Relaxed structures from a DFT study of interstitial Zn in InSe (R3m)

They can include metastable forms and reference structures, such as a clean host or a free molecule. Learned potentials proposed many of the starting structures, and made any amorphous part.

A periodic cell (In24Se24Zn, charge +2), relaxed in r2SCAN+rVV10:
49
Lattice="-8.0384 2.3205 -8.4174 -2.0096 -8.1217 -8.4174 -10.048 1.1602 8.4174" pbc="T T T"
In -10.061 -5.811 -14.036
Se -10.043 -3.478 -12.795
Se -6.065 -5.858 -9.746
Se -10.045 -5.793 -9.736
Se -8.095 -2.318 -9.744
Se -12.055 -2.218 -9.613
In -16.085 -4.644 -8.463
In -8.027 -4.632 -8.453
In -12.082 -4.725 -8.442
In -14.147 -1.207 -8.272
In -9.977 -1.212 -8.262
In -4.035 -4.846 -5.753
In -16.083 -4.643 -5.67
In -8.011 -4.623 -5.662
In -6.199 -1.074 -5.741
In -12.053 -4.593 -5.63
In -14.097 -1.176 -5.502
In -10.042 -1.172 -5.492
In -12.065 2.333 -5.485
Se -3.988 -2.319 -4.789
Se -14.058 -5.798 -4.393
Se -10.034 -5.797 -4.425
Se -6.025 1.158 -4.369
Se -6.029 -5.751 -4.304
Se -16.136 -2.358 -4.331
Se -12.065 -2.339 -4.276
Se -7.993 -2.344 -4.303
Se -14.087 1.16 -4.274
Se -10.02 1.174 -4.287
Zn -3.996 -2.312 -2.407
Se -12.044 -4.652 -1.363
Se -10.023 -1.19 -1.381
Se -16.08 2.338 -1.368
Se -12.072 2.359 -1.38
Se -8.019 -4.631 -1.295
Se -14.089 -1.167 -1.312
Se -5.932 -1.214 -1.195
Se -2.089 -1.205 -1.162
In -14.083 -3.523 -0.112
In -16.121 0.02 -0.101
In -12.037 0.015 -0.149
In -11.953 -6.903 -0.017
In -10.052 -3.484 -0.044
In -8.117 0.023 -0.037
In -4.025 0.087 0.163
In -11.866 0.109 2.626
In -10.048 -3.482 2.745
In -7.988 -0.018 2.774
Se -10.028 -1.154 4.017

A periodic cell (In24Se24Zn), relaxed in r2SCAN+rVV10:
49
Lattice="-8.0384 2.3205 -8.4174 -2.0096 -8.1217 -8.4174 -10.048 1.1602 8.4174" pbc="T T T"
In -10.068 -5.819 -14.067
Se -10.079 -3.481 -12.807
Se -6.041 -5.845 -9.775
Se -8.076 -2.307 -9.754
Se -10.067 -5.839 -9.744
Se -12.124 -2.327 -9.669
In -8.042 -4.654 -8.532
In -10.079 -1.07 -8.508
In -16.088 -4.681 -8.399
In -12.037 -4.671 -8.415
In -14.034 -1.208 -8.184
In -8.052 -4.65 -5.755
In -4 -4.645 -5.739
In -10.076 -1.094 -5.728
In -6.037 -1.135 -5.725
In -16.073 -4.667 -5.611
In -12.025 -4.627 -5.627
In -14.058 -1.156 -5.429
Se -8.048 -2.332 -4.47
Se -4.011 -2.305 -4.462
Se -14.03 -5.811 -4.372
Se -9.996 -5.805 -4.394
Se -6.023 -5.662 -4.371
Se -6.047 1.131 -4.368
Se -10.05 1.151 -4.357
Se -16.128 -2.361 -4.304
Se -11.98 -2.321 -4.327
Se -14.033 1.214 -4.324
Zn -6.091 -3.457 -2.966
Se -1.99 -1.106 -1.412
Se -12.027 -4.652 -1.3
Se -6.027 -1.335 -1.288
Se -14.066 -1.161 -1.336
Se -10.026 -1.192 -1.33
Se -16.074 2.334 -1.314
Se -12.057 2.325 -1.277
Se -7.98 -4.632 -1.181
In -14.086 -3.507 -0.102
In -16.095 -0.004 -0.085
In -12.033 -0.026 -0.065
In -10.053 -3.475 0.017
In -4.026 -0.06 -0.042
In -8.018 -0.035 -0.04
In -0.015 -0.015 -0.031
In -12.003 0.021 2.721
In -10.05 -3.463 2.806
In -8.013 -0.019 2.762
In -3.973 0.055 2.76
Se -10.032 -1.133 4.064

A periodic cell (In24Se24Zn, charge +1, atomic moments summing to 0.6 μB), relaxed in r2SCAN+rVV10:
49
Lattice="-8.0384 2.3205 -8.4174 -2.0096 -8.1217 -8.4174 -10.048 1.1602 8.4174" pbc="T T T"
In -10.041 -5.799 -14.072
Se -10.072 -3.469 -12.808
Se -10.077 -5.841 -9.759
Se -6.039 -5.845 -9.789
Se -8.079 -2.314 -9.775
Se -12.141 -2.306 -9.64
In -8.049 -4.66 -8.546
In -10.05 -1.115 -8.481
In -16.067 -4.68 -8.425
In -12.059 -4.689 -8.428
In -14.039 -1.192 -8.13
In -8.065 -4.655 -5.774
In -3.984 -4.653 -5.766
In -6.018 -1.109 -5.773
In -10.092 -1.11 -5.68
In -16.068 -4.652 -5.626
In -12.036 -4.637 -5.635
In -14.055 -1.162 -5.376
Se -7.986 -2.34 -4.472
Se -4.057 -2.337 -4.458
Se -14.043 -5.809 -4.366
Se -10.001 -5.798 -4.399
Se -6.022 -5.667 -4.402
Se -6.031 1.131 -4.38
Se -10.041 1.172 -4.366
Se -16.134 -2.361 -4.292
Se -11.974 -2.35 -4.293
Se -14.054 1.23 -4.287
Zn -6.089 -3.455 -2.932
Se -14.069 -1.171 -1.361
Se -12.018 -4.661 -1.331
Se -10.05 -1.18 -1.326
Se -1.996 -1.13 -1.338
Se -12.058 2.305 -1.302
Se -16.065 2.356 -1.341
Se -7.943 -4.598 -1.19
Se -6.019 -1.32 -1.241
In -14.07 -3.511 -0.124
In -16.09 0.01 -0.129
In -12.07 -0.031 -0.055
In -10.065 -3.468 -0.006
In -8.054 -0.03 -0.04
In -4.007 -0.011 -0.034
In -12.011 0.02 2.743
In -10.044 -3.474 2.788
In -8.017 -0.009 2.762
In -4.014 0.008 2.78
Se -10.033 -1.146 4.051
In -10.032 1.158 8.39

A periodic cell (In24Se24Zn, charge +2), relaxed in r2SCAN+rVV10:
49
Lattice="-8.0384 2.3205 -8.4174 -2.0096 -8.1217 -8.4174 -10.048 1.1602 8.4174" pbc="T T T"
In -10.025 -5.712 -14.101
Se -10.011 -3.429 -12.803
Se -6.048 -5.688 -9.858
Se -10.087 -5.773 -9.745
Se -12.078 -2.315 -9.738
Se -8.055 -2.302 -9.689
In -8.051 -4.643 -8.481
In -10.076 -1.119 -8.479
In -16.28 -4.525 -8.321
In -11.9 -4.515 -8.32
In -8.134 -4.637 -5.686
In -3.931 -4.593 -5.704
In -14.042 -1.223 -5.666
In -10.101 -1.198 -5.677
In -16.145 -4.586 -5.551
In -6.049 -1.143 -5.647
In -12.059 -4.612 -5.546
Se -6.014 -5.931 -4.589
Se -13.939 1.254 -4.571
Se -10.173 1.257 -4.522
Se -14.103 -5.792 -4.38
Se -8.073 -2.324 -4.404
Se -10.045 -5.787 -4.3
Se -12.06 -2.284 -4.302
Se -4.071 -2.344 -4.336
Se -16.068 -2.238 -4.336
Se -6.107 1.168 -4.342
Zn -12.085 2.396 -3.229
Se -1.94 -1.195 -1.459
Se -6.169 -1.21 -1.416
Se -12.068 -4.62 -1.318
Se -8.043 -4.643 -1.321
Se -14.088 -1.114 -1.317
Se -10.076 -1.119 -1.323
Se -16.088 2.334 -1.304
Se -12.074 2.342 -0.872
In -4.049 0.001 -0.511
In -12.101 -6.946 -0.066
In -14.092 -3.461 -0.086
In -10.05 -3.453 -0.066
In -6.044 -3.474 -0.042
In -16.093 0.024 -0.007
In -8.069 0.035 -0.047
In -12.083 -0.191 0.092
In -4.001 -0.014 2.223
In -10.006 -3.436 2.728
In -8.089 0.094 2.745
In -12.069 -0.035 2.866
Se -9.989 -1.156 4.064

A periodic cell (In24Se24Zn, charge +2), relaxed in r2SCAN+rVV10:
49
Lattice="-8.0384 2.3205 -8.4174 -2.0096 -8.1217 -8.4174 -10.048 1.1602 8.4174" pbc="T T T"
In -10.022 -5.799 -14.073
Se -9.979 -3.542 -12.707
Se -11.994 -2.376 -9.752
Se -9.992 -5.862 -9.73
Se -7.968 -2.383 -9.733
Se -5.968 -5.835 -9.277
In -16.065 -4.712 -8.906
In -12.035 -4.702 -8.499
In -9.985 -1.207 -8.483
In -8.183 -4.586 -8.33
In -16.093 -4.748 -6.167
In -11.951 -4.614 -5.706
In -13.9 -1.175 -5.736
In -9.956 -1.186 -5.686
In -8.052 -4.654 -5.556
In -5.958 -1.227 -5.63
In -12.005 2.224 -5.575
In -3.966 -4.681 -5.511
Se -14.12 -5.756 -4.573
Se -15.981 -2.499 -4.62
Se -5.861 1.208 -4.486
Se -6.017 -5.868 -4.376
Se -11.972 -2.343 -4.386
Se -14.047 1.065 -4.357
Se -9.946 1.096 -4.354
Se -10.068 -5.869 -4.345
Se -7.98 -2.308 -4.337
Se -3.979 -2.345 -4.286
Zn -15.746 -4.484 -3.189
Se -7.997 -4.606 -1.442
Se -16.159 2.199 -1.43
Se -11.946 2.216 -1.448
Se -12.044 -4.677 -1.31
Se -14.043 -1.227 -1.3
Se -10.007 -1.209 -1.28
Se -5.987 -1.178 -1.337
Se -1.963 -1.194 -1.326
In -9.992 -3.55 -0.069
In -5.978 -3.529 -0.113
In -12.029 -0.031 -0.067
In -7.989 -0.051 -0.018
In -16.034 -0.044 -0.01
In -18.047 3.441 -0.036
In -13.844 -3.418 0.139
In -3.975 -0.259 0.068
In -10.104 -3.534 2.731
In -12.071 -0.134 2.736
In -7.996 -0.057 2.761
Se -10.026 -1.225 4.013

A periodic cell (In24Se24Zn, charge +1, atomic moments summing to 0.6 μB), relaxed in r2SCAN+rVV10:
49
Lattice="-8.0384 2.3205 -8.4174 -2.0096 -8.1217 -8.4174 -10.048 1.1602 8.4174" pbc="T T T"
In -10.056 -5.817 -14.035
Se -10.113 -3.519 -12.725
Se -10.064 -5.846 -9.782
Se -12.104 -2.311 -9.772
Se -8.041 -2.332 -9.762
Se -6.005 -5.818 -9.739
In -12.079 -4.658 -8.566
In -8.057 -4.671 -8.529
In -10.067 -1.158 -8.543
In -16.078 -4.687 -8.421
In -4.071 -4.617 -8.404
In -8.038 2.247 -8.408
In -12.108 -4.669 -5.8
In -10.034 -1.128 -5.766
In -8.018 -4.636 -5.749
In -14.141 -1.112 -5.686
In -6.007 -1.148 -5.66
In -16.069 -4.639 -5.631
In -4.042 -4.635 -5.614
In -18.082 -1.16 -5.374
Se -12.029 -2.348 -4.493
Se -14.03 -5.789 -4.392
Se -6.076 -5.801 -4.388
Se -10.065 -5.698 -4.425
Se -8.076 -2.331 -4.433
Se -4.019 -2.307 -4.36
Se -10.07 1.124 -4.389
Se -14.077 1.165 -4.374
Se -6.016 1.154 -4.368
Se -16.009 -2.351 -4.292
Zn -10.321 -3.573 -2.915
Se -14.068 -1.18 -1.309
Se -6.029 -1.142 -1.339
Se -2.01 -1.13 -1.332
Se -16.081 2.306 -1.29
Se -12.096 2.274 -1.337
Se -8.126 -4.639 -1.226
Se -10.064 -1.308 -1.246
Se -11.985 -4.609 -1.134
In -6.042 -3.447 -0.062
In -16.087 -0.03 -0.039
In -12.075 -0.027 -0.018
In -8.044 -0.02 -0.046
In -4.023 -0.005 -0.033
In -9.997 -3.491 0.291
In -12.053 -0.007 2.779
In -8.048 -0.015 2.759
In -4.031 -0.005 2.755
Se -10.043 -1.096 4.126

A periodic cell (In24Se24Zn, charge +1, atomic moments summing to 0.6 μB), relaxed in r2SCAN+rVV10:
49
Lattice="-8.0384 2.3205 -8.4174 -2.0096 -8.1217 -8.4174 -10.048 1.1602 8.4174" pbc="T T T"
In -10.017 -5.733 -14.202
Se -10.068 -3.505 -12.799
Se -6.018 -5.777 -9.75
Se -12.085 -2.38 -9.756
Se -8.03 -2.366 -9.787
Se -10.052 -5.964 -9.655
In -10.051 -1.195 -8.574
In -16.077 -4.666 -8.449
In -12.073 -4.676 -8.432
In -8.026 -4.653 -8.445
In -14.049 -1.204 -8.419
In -10.087 -1.196 -5.808
In -16.057 -4.617 -5.653
In -6.03 -1.138 -5.722
In -12.056 -4.644 -5.633
In -8.046 -4.593 -5.628
In -4.037 -4.633 -5.648
In -14.053 -1.151 -5.632
Se -10.043 1.167 -4.565
Se -6.044 -5.779 -4.359
Se -16.061 -2.312 -4.369
Se -12.014 -2.3 -4.396
Se -4.073 -2.305 -4.379
Se -8.068 -2.16 -4.364
Se -6.076 1.176 -4.421
Se -14.071 -5.776 -4.349
Se -10.041 -5.726 -4.291
Se -13.998 1.134 -4.286
Zn -8.398 0.085 -2.915
Se -12.056 -4.592 -1.339
Se -8.035 -4.649 -1.277
Se -14.036 -1.169 -1.299
Se -2.043 -1.152 -1.337
Se -16.065 2.311 -1.34
Se -12.055 2.301 -1.308
Se -6.084 -1.166 -1.222
Se -9.971 -1.114 -1.141
In -12.058 -6.942 -0.138
In -16.09 -0.022 -0.089
In -4.024 0.037 -0.063
In -14.065 -3.481 -0.02
In -10.047 -3.541 0.007
In -12.095 0.029 0.027
In -7.967 -0.042 0.293
In -4.135 0.089 2.72
In -10.055 -3.479 2.801
In -12.082 0.017 2.816
In -8.032 0.009 3.047
Se -10.11 -1.186 4.119

A periodic cell (In64Se64Zn, charge +2), relaxed in r2SCAN+rVV10:
129
Lattice="-16.0767 0 0 -8.0384 -13.9229 0 -8.0384 -4.641 16.8348" pbc="T T T"
In -24.026 -13.872 0.015
In -16.181 -13.876 0.007
In -14.077 -10.437 0.001
In -10.063 -10.439 0.006
In -20.107 -7.077 0.006
In -16.076 -6.975 0.001
In -12.07 -6.97 0.002
In -8.065 -6.977 0.008
In -14.07 -3.499 0.005
In -10.072 -3.499 0.007
In -12.069 -13.829 0.188
In -18.008 -3.543 0.187
In -6.128 -3.542 0.183
In -24.133 -13.933 2.818
In -20.104 -13.917 2.776
In -16.072 -13.934 2.811
In -22.105 -10.452 2.778
In -18.102 -10.451 2.773
In -14.072 -10.439 2.791
In -10.061 -10.44 2.796
In -20.104 -6.951 2.811
In -16.077 -6.967 2.791
In -12.068 -6.967 2.791
In -8.056 -6.967 2.798
In -14.071 -3.493 2.796
In -10.061 -3.493 2.797
In -12.066 -13.902 2.956
In -18.073 -3.501 2.955
In -6.058 -3.499 2.951
Se -16.09 -11.607 4.044
Se -8.042 -11.606 4.049
Se -18.096 -8.133 4.043
Se -6.034 -8.131 4.046
Se -14.07 -1.163 4.048
Se -10.058 -1.161 4.045
Se -20.102 -11.607 4.056
Se -12.068 -11.553 4.12
Se -14.077 -8.128 4.066
Se -10.059 -8.127 4.068
Se -16.038 -4.676 4.121
Se -8.093 -4.673 4.12
Se -4.029 -4.676 4.145
Se -12.066 -4.649 4.068
Se -6.064 -1.153 4.144
Se -1.993 -1.153 4.144
Se -24.108 -13.922 7.142
Se -20.091 -13.918 7.137
Se -16.075 -13.919 7.145
Se -14.093 -10.459 7.107
Se -10.017 -10.462 7.101
Se -22.093 -10.446 7.134
Se -18.085 -10.445 7.143
Se -20.088 -6.967 7.144
Se -16.101 -6.98 7.107
Se -12.053 -6.963 7.133
Se -8.002 -6.979 7.098
Se -14.065 -3.449 7.101
Se -10.043 -3.446 7.098
Se -12.057 -13.923 7.154
Se -18.082 -3.485 7.154
Se -6.023 -3.48 7.151
In -12.052 -9.321 8.314
In -14.095 -5.781 8.315
In -10.006 -5.78 8.306
In -28.128 -16.243 8.423
In -24.107 -16.238 8.412
In -16.075 -16.236 8.41
In -26.114 -12.763 8.411
In -22.097 -12.761 8.412
In -18.085 -12.761 8.417
In -14.07 -12.76 8.418
In -24.104 -9.285 8.393
In -20.091 -9.285 8.416
In -16.076 -9.284 8.408
In -22.094 -5.806 8.409
In -18.083 -5.809 8.418
In -12.053 -2.316 8.396
In -12.049 -9.481 11.09
In -14.235 -5.697 11.09
In -9.862 -5.696 11.082
In -28.126 -16.24 11.21
In -24.116 -16.226 11.204
In -20.088 -16.241 11.186
In -16.059 -16.222 11.202
In -26.108 -12.776 11.202
In -22.095 -12.758 11.201
In -18.084 -12.757 11.206
In -14.069 -12.775 11.21
In -24.105 -9.279 11.182
In -20.088 -9.285 11.205
In -16.071 -9.28 11.198
In -22.076 -5.799 11.201
In -18.096 -5.799 11.21
Se -12.048 -6.96 12.088
Se -24.103 -13.918 12.484
Se -20.091 -13.933 12.475
Se -16.077 -13.918 12.489
Se -12.049 -13.917 12.479
Se -22.109 -10.436 12.474
Se -18.072 -10.436 12.483
Se -14.057 -10.44 12.483
Se -10.038 -10.44 12.475
Se -20.089 -6.968 12.489
Se -16.067 -6.958 12.485
Se -8.03 -6.96 12.472
Se -18.075 -3.48 12.479
Se -14.059 -3.479 12.48
Se -10.039 -3.48 12.475
Se -6.026 -3.482 12.474
Zn -12.055 -6.96 14.456
Se -28.148 -16.253 15.532
Se -24.116 -16.248 15.536
Se -16.1 -16.245 15.541
Se -26.127 -12.765 15.536
Se -14.091 -12.765 15.542
Se -22.117 -5.824 15.541
Se -18.098 -5.824 15.541
Se -20.108 -16.278 15.577
Se -22.115 -12.771 15.552
Se -18.102 -12.773 15.555
Se -24.148 -9.28 15.576
Se -20.11 -9.294 15.555
Se -16.07 -9.282 15.581
Se -12.068 -9.191 15.673
Se -13.993 -5.86 15.678
Se -10.137 -5.857 15.687
In -26.144 -15.096 16.815
In -14.071 -15.095 16.82
In -20.106 -4.641 16.818

A periodic cell (In64Se64Zn), relaxed in r2SCAN+rVV10:
129
Lattice="-16.0767 0 0 -8.0384 -13.9229 0 -8.0384 -4.641 16.8348" pbc="T T T"
In -16.094 -13.916 0.023
In -12.045 -13.914 0.028
In -20.088 -7.004 0.023
In -8.052 -7.004 0.031
In -18.065 -3.489 0.018
In -10.073 -3.49 0.022
In -6.024 -3.505 0.219
In -24.115 -13.934 2.77
In -20.091 -13.937 2.767
In -16.093 -13.93 2.807
In -12.037 -13.928 2.812
In -22.105 -10.454 2.772
In -18.083 -10.455 2.768
In -14.066 -10.454 2.768
In -10.049 -10.453 2.772
In -20.1 -6.993 2.807
In -16.075 -6.973 2.769
In -12.055 -6.971 2.772
In -8.033 -6.995 2.815
In -18.073 -3.476 2.802
In -14.065 -3.49 2.767
In -10.058 -3.478 2.806
In -6.027 -3.495 2.977
Se -20.094 -11.617 4.035
Se -8.039 -11.615 4.039
Se -14.066 -8.133 4.034
Se -16.063 -4.659 4.046
Se -14.065 -1.17 4.036
Se -14.066 -15.047 4.104
Se -16.075 -11.6 4.051
Se -12.059 -11.597 4.054
Se -6.026 -8.155 4.082
Se -18.071 -8.142 4.05
Se -10.063 -8.142 4.057
Se -20.048 -4.679 4.103
Se -12.069 -4.656 4.05
Se -8.082 -4.678 4.106
Se -10.063 -1.162 4.08
Se -1.991 -1.162 4.08
Se -24.112 -13.901 7.13
Se -20.101 -13.904 7.128
Se -16.106 -13.911 7.088
Se -12.033 -13.908 7.087
Se -22.11 -10.433 7.129
Se -18.106 -10.437 7.105
Se -14.07 -10.443 7.105
Se -10.038 -10.435 7.113
Se -20.123 -6.966 7.081
Se -8.026 -6.965 7.088
Se -16.097 -6.935 7.098
Se -12.048 -6.938 7.101
Se -6.031 -3.462 7.122
Se -18.082 -3.432 7.081
Se -14.07 -3.445 7.106
Se -10.057 -3.439 7.089
In -16.087 -9.266 8.332
In -12.058 -9.266 8.343
In -18.133 -5.757 8.338
In -14.072 -5.778 8.334
In -24.12 -16.225 8.389
In -20.095 -16.225 8.39
In -16.088 -16.219 8.378
In -12.05 -16.217 8.376
In -14.069 -12.79 8.353
In -22.105 -12.746 8.403
In -18.088 -12.748 8.393
In -10.05 -12.748 8.395
In -20.1 -9.262 8.387
In -8.039 -9.263 8.391
In -10.016 -5.764 8.352
In -6.034 -5.793 8.375
In -14.068 -12.782 11.14
In -16.107 -9.277 11.108
In -12.035 -9.274 11.12
In -18.13 -5.757 11.123
In -14.069 -5.755 11.111
In -10.025 -5.767 11.14
In -28.13 -16.22 11.162
In -24.125 -16.23 11.177
In -20.09 -16.229 11.177
In -16.084 -16.222 11.164
In -26.133 -12.748 11.183
In -22.105 -12.743 11.185
In -18.082 -12.748 11.181
In -24.115 -9.256 11.179
In -20.1 -9.255 11.175
In -22.11 -5.788 11.16
Se -24.118 -13.908 12.448
Se -16.076 -13.912 12.448
Se -18.081 -10.416 12.443
Se -14.074 -10.412 12.397
Se -10.058 -10.417 12.446
Se -20.103 -6.936 12.441
Se -16.08 -6.943 12.388
Se -12.075 -6.949 12.407
Se -8.038 -6.937 12.445
Se -18.094 -3.462 12.445
Se -14.07 -3.476 12.441
Se -10.045 -3.462 12.447
Se -6.03 -3.462 12.42
Se -20.094 -13.909 12.451
Se -12.061 -13.912 12.451
Se -22.106 -10.419 12.451
Zn -14.111 -8.098 13.88
Se -28.137 -16.257 15.547
Se -24.116 -16.263 15.544
Se -20.099 -16.262 15.546
Se -16.081 -16.256 15.549
Se -26.13 -12.777 15.547
Se -24.12 -9.291 15.547
Se -20.092 -9.293 15.547
Se -22.109 -5.814 15.544
Se -22.108 -12.774 15.553
Se -18.085 -12.775 15.551
Se -14.071 -12.767 15.569
Se -12.101 -9.277 15.646
Se -18.075 -5.821 15.563
Se -10.063 -5.819 15.566
Se -16.033 -9.275 15.65
Se -14.068 -5.873 15.652
In -30.146 -15.1 16.821
In -26.126 -15.101 16.816
In -22.108 -15.1 16.817
In -18.091 -15.098 16.819
In -24.122 -11.613 16.819
In -20.095 -11.613 16.821
In -22.105 -8.133 16.815
In -20.098 -4.656 16.816
In -8.041 -4.654 16.818

A periodic cell (In64Se64Zn, charge +1, atomic moments summing to 0.6 μB), relaxed in r2SCAN+rVV10:
129
Lattice="-16.0767 0 0 -8.0384 -13.9229 0 -8.0384 -4.641 16.8348" pbc="T T T"
In -16.108 -13.915 0.009
In -12.024 -13.914 0.006
In -20.097 -6.992 0.006
In -8.033 -6.999 0.007
In -18.063 -3.468 0.004
In -10.073 -3.463 0.008
In -6.019 -3.49 0.296
In -24.112 -13.925 2.765
In -20.093 -13.926 2.766
In -16.078 -13.927 2.801
In -12.052 -13.927 2.798
In -22.103 -10.445 2.766
In -18.084 -10.446 2.758
In -14.065 -10.444 2.764
In -10.045 -10.446 2.758
In -20.095 -6.965 2.798
In -16.072 -6.964 2.764
In -12.058 -6.964 2.764
In -8.034 -6.966 2.799
In -18.083 -3.479 2.796
In -14.065 -3.481 2.757
In -10.047 -3.478 2.799
In -6.025 -3.484 3.051
Se -20.092 -11.605 4.031
Se -16.076 -11.595 4.039
Se -12.054 -11.595 4.037
Se -8.037 -11.605 4.031
Se -18.076 -8.131 4.037
Se -14.065 -8.124 4.034
Se -10.054 -8.131 4.037
Se -16.064 -4.645 4.036
Se -12.066 -4.646 4.037
Se -14.065 -1.163 4.031
Se -14.064 -15.021 4.13
Se -6.026 -8.131 4.057
Se -20.035 -4.674 4.131
Se -8.092 -4.674 4.129
Se -10.053 -1.158 4.062
Se -2.001 -1.158 4.057
Se -24.109 -13.907 7.139
Se -20.1 -13.908 7.139
Se -16.091 -13.911 7.134
Se -12.041 -13.911 7.135
Se -22.106 -10.435 7.14
Se -18.113 -10.446 7.102
Se -14.065 -10.446 7.083
Se -10.024 -10.443 7.107
Se -20.106 -6.962 7.133
Se -8.031 -6.961 7.136
Se -16.091 -6.94 7.085
Se -12.043 -6.942 7.087
Se -18.079 -3.452 7.133
Se -10.054 -3.455 7.135
Se -6.028 -3.468 7.146
Se -14.066 -3.437 7.104
In -16.086 -9.276 8.305
In -12.05 -9.275 8.317
In -14.066 -5.776 8.309
In -24.108 -16.223 8.408
In -20.101 -16.224 8.408
In -16.08 -16.229 8.41
In -12.053 -16.228 8.41
In -22.104 -12.751 8.415
In -14.067 -12.755 8.38
In -18.094 -12.748 8.408
In -10.038 -12.748 8.409
In -20.098 -9.278 8.408
In -8.037 -9.279 8.41
In -18.094 -5.783 8.373
In -10.043 -5.785 8.381
In -6.029 -5.793 8.41
In -16.12 -9.296 11.08
In -12.019 -9.29 11.094
In -14.064 -5.737 11.084
In -28.136 -16.229 11.195
In -24.111 -16.224 11.194
In -20.098 -16.225 11.195
In -16.076 -16.231 11.196
In -22.105 -12.75 11.199
In -18.093 -12.75 11.195
In -14.068 -12.788 11.179
In -26.117 -12.75 11.196
In -24.111 -9.274 11.197
In -20.099 -9.274 11.195
In -22.108 -5.787 11.196
In -18.136 -5.759 11.168
In -10.015 -5.767 11.178
Se -14.071 -10.37 12.405
Se -16.038 -6.97 12.387
Se -12.108 -6.972 12.406
Se -24.113 -13.91 12.473
Se -20.096 -13.91 12.474
Se -16.082 -13.908 12.469
Se -12.053 -13.907 12.469
Se -22.104 -10.43 12.473
Se -18.068 -10.418 12.459
Se -10.066 -10.418 12.461
Se -20.097 -6.953 12.469
Se -8.04 -6.953 12.47
Se -18.082 -3.463 12.468
Se -14.067 -3.488 12.459
Se -10.052 -3.464 12.47
Se -6.028 -3.467 12.466
Zn -14.12 -8.083 13.924
Se -24.105 -16.257 15.543
Se -20.102 -16.256 15.541
Se -28.129 -16.246 15.54
Se -16.077 -16.246 15.539
Se -26.126 -12.755 15.544
Se -22.103 -12.767 15.54
Se -18.081 -12.755 15.543
Se -14.064 -12.763 15.547
Se -24.124 -9.287 15.542
Se -20.082 -9.286 15.542
Se -22.103 -5.806 15.538
Se -18.082 -5.806 15.544
Se -10.048 -5.807 15.544
Se -12.132 -9.241 15.644
Se -15.998 -9.237 15.654
Se -14.068 -5.894 15.654
In -30.142 -15.095 16.814
In -26.119 -15.086 16.807
In -22.104 -15.084 16.816
In -18.088 -15.086 16.806
In -24.109 -11.608 16.816
In -20.099 -11.607 16.816
In -22.104 -8.127 16.806
In -24.107 -4.642 16.813
In -20.101 -4.642 16.814

A periodic cell (In24Se24Zn, charge +2), relaxed in r2SCAN+rVV10:
49
Lattice="-8.0384 2.3205 -8.4174 -2.0096 -8.1217 -8.4174 -10.048 1.1602 8.4174" pbc="T T T"
In -10.026 -5.802 -14.13
Se -10.068 -3.468 -12.879
Se -8.086 -2.31 -9.852
Se -6.049 -5.856 -9.847
Se -10.095 -5.818 -9.816
Se -12.178 -2.251 -9.622
In -8.056 -4.646 -8.616
In -16.057 -4.674 -8.506
In -12.086 -4.691 -8.474
In -10.004 -1.132 -8.496
In -14.069 -1.148 -8.077
In -3.965 -4.665 -5.864
In -8.084 -4.671 -5.846
In -6.015 -1.101 -5.847
In -16.074 -4.632 -5.7
In -12.055 -4.63 -5.675
In -10.091 -1.145 -5.665
In -14.072 -1.15 -5.325
Se -6.014 -5.679 -4.504
Se -7.918 -2.377 -4.496
Se -4.123 -2.39 -4.485
Se -14.07 -5.804 -4.412
Se -10.015 -5.782 -4.443
Se -6.016 1.13 -4.444
Se -10.024 1.168 -4.404
Se -16.158 -2.371 -4.315
Se -11.975 -2.369 -4.291
Se -14.073 1.264 -4.281
Zn -5.999 -3.493 -2.897
Se -12.003 -4.668 -1.411
Se -14.083 -1.17 -1.437
Se -10.071 -1.157 -1.354
Se -12.059 2.289 -1.36
Se -16.063 2.369 -1.413
Se -2 -1.144 -1.327
Se -7.881 -4.559 -1.248
Se -6.028 -1.296 -1.222
In -14.061 -3.515 -0.219
In -16.097 0.019 -0.204
In -12.018 -6.953 -0.076
In -10.062 -3.463 -0.085
In -12.117 -0.039 -0.095
In -8.089 0.007 -0.07
In -3.994 0.018 -0.06
In -10.036 -3.488 2.713
In -12.018 0.021 2.721
In -8.025 0.004 2.731
In -4.032 -0.039 2.758
Se -10.043 -1.165 3.993

A periodic cell (In24Se24Zn), relaxed in r2SCAN+rVV10:
49
Lattice="-8.0384 2.3205 -8.4174 -2.0096 -8.1217 -8.4174 -10.048 1.1602 8.4174" pbc="T T T"
In -9.993 -5.55 -14.037
Se -9.965 -3.353 -12.642
Se -12.074 -2.401 -9.772
Se -9.984 -5.842 -9.741
Se -5.94 -5.85 -9.749
Se -7.906 -2.328 -9.606
In -15.969 -4.686 -8.479
In -12 -4.7 -8.455
In -7.958 -4.7 -8.481
In -20.004 -4.65 -8.47
In -10.079 -1.257 -8.483
In -14.021 -1.19 -8.451
In -7.763 -0.211 -6.72
In -16.007 -4.695 -5.7
In -12.038 -4.706 -5.658
In -7.949 -4.668 -5.708
In -3.941 -4.658 -5.656
In -14.075 -1.19 -5.66
In -12.011 2.295 -5.673
In -10.275 -1.329 -5.621
Zn -5.614 -1.341 -5.539
Se -7.9 -2.273 -4.596
Se -5.986 1.028 -4.566
Se -9.971 1.116 -4.471
Se -14.027 -5.884 -4.391
Se -9.968 -5.791 -4.404
Se -5.955 -5.83 -4.398
Se -16.06 -2.382 -4.393
Se -14.005 1.127 -4.383
Se -12.184 -2.437 -4.267
Se -3.862 -2.398 -4.323
Se -11.949 -4.682 -1.356
Se -13.89 -1.293 -1.394
Se -7.981 -4.673 -1.307
Se -9.927 -1.217 -1.323
Se -5.957 -1.202 -1.33
Se -1.953 -1.203 -1.273
Se -11.967 2.24 -1.334
Se -15.963 2.213 -1.239
In -11.943 -0.078 -0.059
In -13.957 -3.575 -0.044
In -9.983 -3.525 -0.022
In -7.945 -0.033 -0.041
In -3.969 -0.034 -0.038
In -15.714 -0.165 0.104
In -11.975 -0.069 2.737
In -7.947 0.006 2.746
In -9.994 -3.475 2.772
Se -9.932 -1.157 4.031
